Relaxed structures: AuYS2

Films of AuYS2 with (11-20) faces were cut to different thicknesses. Each has the bulk's composition, and bare surfaces. The in-plane lattice was held at the bulk's, and all atoms relaxed.

AuYS2 (P3m1), relaxed in PBE:
{"group": "P3m1", "cell": {"a": 4.464, "c": 5.72}, "sites": [["Au", "1c", "2/3", "1/3", 0.3514], ["S", "1b", "1/3", "2/3", 0.4748], ["S", "1c", "2/3", "1/3", 0.9065], ["Y", "1b", "1/3", "2/3", 0.0173]]}

The (11-20) surface of AuYS2 (P3m1), 4.4 Å film, relaxed in PBE (doubtful: the cells may differ in a second way, such as a distortion that only some of them made, so their differences needn't come from the stated change):
8
Lattice="5.7259 0 0 0 7.7289 0 0 0 15.1977" pbc="T T F"
S 3.226 1.308 6.217
S 0.261 6.134 6.325
Y 0.464 0.935 6.727
Au 3.206 3.217 7.629
Au 3.206 7.081 7.569
Y 0.464 4.8 8.471
S 0.261 2.269 8.872
S 3.226 5.172 8.981

The (11-20) surface of AuYS2 (P3m1), 6.6 Å film, relaxed in PBE (doubtful: the cells may differ in a second way, such as a distortion that only some of them made, so their differences needn't come from the stated change):
12
Lattice="5.7259 0 0 0 7.7289 0 0 0 17.3954" pbc="T T F"
S 3.192 1.5 6.201
S 0.538 6.285 6.359
Y 0.125 1.025 6.517
Au 3.133 7.045 7.189
Au 3.727 1.845 8.698
S 0.53 2.481 8.698
S 3.142 5.135 8.698
Y 0.098 5.204 8.698
Au 3.133 7.045 10.207
Y 0.125 1.025 10.878
S 0.538 6.285 11.036
S 3.192 1.5 11.194

The (11-20) surface of AuYS2 (P3m1), 8.8 Å film, relaxed in PBE (doubtful: the cells may differ in a second way, such as a distortion that only some of them made, so their differences needn't come from the stated change):
16
Lattice="5.7259 0 0 0 7.7289 0 0 0 19.5931" pbc="T T F"
S 0.65 6.462 6.215
S 3.167 1.585 6.393
Y 0.041 1.136 6.767
Au 3.186 7.045 7.232
S 3.218 5.01 8.43
Y 0.159 5.322 8.491
S 0.546 2.718 8.82
Au 3.348 1.639 8.85
Au 3.348 5.503 10.743
S 0.546 6.582 10.774
Y 0.159 1.458 11.102
S 3.218 1.145 11.163
Au 3.186 3.18 12.361
Y 0.041 5 12.826
S 3.167 5.45 13.201
S 0.65 2.597 13.378

The (11-20) surface of AuYS2 (P3m1), 11.0 Å film, relaxed in PBE (doubtful: the cells may differ in a second way, such as a distortion that only some of them made, so their differences needn't come from the stated change):
20
Lattice="5.7259 0 0 0 7.7289 0 0 0 21.7908" pbc="T T F"
S 3.181 1.514 6.185
S 0.623 6.416 6.29
Y 0.077 1.137 6.571
Au 3.199 7.107 7.338
Au 3.45 1.933 8.613
S 0.531 2.719 8.614
S 3.195 5.075 8.563
Y 0.167 5.36 8.606
S 3.078 1.275 10.895
Y 5.72 1.498 10.895
Au 3.399 5.329 10.895
S 0.474 6.665 10.895
Au 3.45 1.933 13.178
S 0.531 2.719 13.177
S 3.195 5.075 13.228
Y 0.167 5.36 13.185
Au 3.199 7.107 14.453
Y 0.077 1.137 15.219
S 0.623 6.416 15.501
S 3.181 1.514 15.605
